Relaxed structures: In2GaP3

Films of In2GaP3 with (100) faces were cut to different thicknesses. Each has the bulk's composition, and bare surfaces. Indices refer to the conventional cell of the ordered crystal (I-4m2). On the cubic axes of the simpler crystal in which Ga and In aren't told apart, (100) is of the type {110}. The in-plane lattice was held at the bulk's, and all atoms relaxed.

The (100) surface of In2GaP3 (I-4m2), 4.0 Å film, relaxed in PBEsol (VASP):
12
Lattice="4.0457 0 0 0 17.2581 0 0 0 15.0229" pbc="T T F"
P 2.023 8.452 6.184
P 2.023 2.782 6.251
P 2.023 14.02 6.378
In 0 1.713 7.24
In 0 7.362 7.152
Ga 0 13.13 7.262
Ga 2.023 4.501 7.761
In 2.023 10.342 7.783
In 2.023 15.991 7.871
P 0 5.391 8.644
P 0 11.411 8.772
P 0 17.081 8.839

The (100) surface of In2GaP3 (I-4m2), 6.1 Å film, relaxed in PBEsol (VASP):
18
Lattice="4.0457 0 0 0 17.2581 0 0 0 17.0458" pbc="T T F"
P 2.023 8.666 6.215
P 2.023 3.079 6.345
P 2.023 14.207 6.275
In 0 1.714 6.842
In 0 7.337 6.812
Ga 0 13.128 6.896
Ga 2.023 4.099 8.523
P 0 5.444 8.523
In 2.023 9.854 8.523
P 0 11.423 8.523
In 2.023 15.497 8.523
P 0 17.056 8.523
Ga 0 13.128 10.149
In 0 1.714 10.204
In 0 7.337 10.234
P 2.023 3.079 10.701
P 2.023 8.666 10.83
P 2.023 14.207 10.771

The (100) surface of In2GaP3 (I-4m2), 8.1 Å film, relaxed in PBEsol (VASP):
24
Lattice="4.0457 0 0 0 17.2581 0 0 0 19.0686" pbc="T T F"
P 2.023 8.675 6.219
P 2.023 14.117 6.241
P 2.023 3.136 6.331
In 0 1.826 6.962
In 0 7.408 6.956
Ga 0 13.123 7
In 2.023 15.597 8.32
Ga 2.023 4.219 8.428
In 2.023 9.96 8.416
P 0 17.115 8.503
P 0 5.517 8.599
P 0 11.484 8.656
P 2.023 2.855 10.412
P 2.023 14.146 10.47
P 2.023 8.486 10.566
Ga 0 12.848 10.64
In 0 1.331 10.652
In 0 6.968 10.749
Ga 2.023 4.494 12.069
In 2.023 10.455 12.106
In 2.023 16.037 12.112
P 0 11.765 12.737
P 0 0.046 12.849
P 0 5.488 12.828

The (100) surface of In2GaP3 (I-4m2), 10.1 Å film, relaxed in PBEsol (VASP):
30
Lattice="4.0457 0 0 0 17.2581 0 0 0 21.0915" pbc="T T F"
P 2.023 8.706 6.203
P 2.023 14.226 6.26
P 2.023 3.144 6.386
In 0 1.823 6.948
In 0 7.425 6.896
Ga 0 13.206 6.971
In 2.023 9.993 8.414
In 2.023 15.593 8.426
Ga 2.023 4.205 8.508
P 0 5.505 8.518
P 0 17.114 8.489
P 0 11.515 8.576
In 0 1.371 10.546
P 2.023 2.932 10.546
In 0 7.044 10.546
P 2.023 8.571 10.546
Ga 0 12.836 10.546
P 2.023 14.15 10.546
P 0 11.515 12.515
Ga 2.023 4.205 12.584
P 0 5.505 12.573
P 0 17.114 12.603
In 2.023 9.993 12.678
In 2.023 15.593 12.665
In 0 1.823 14.143
Ga 0 13.206 14.121
In 0 7.425 14.195
P 2.023 3.144 14.705
P 2.023 14.226 14.831
P 2.023 8.706 14.888
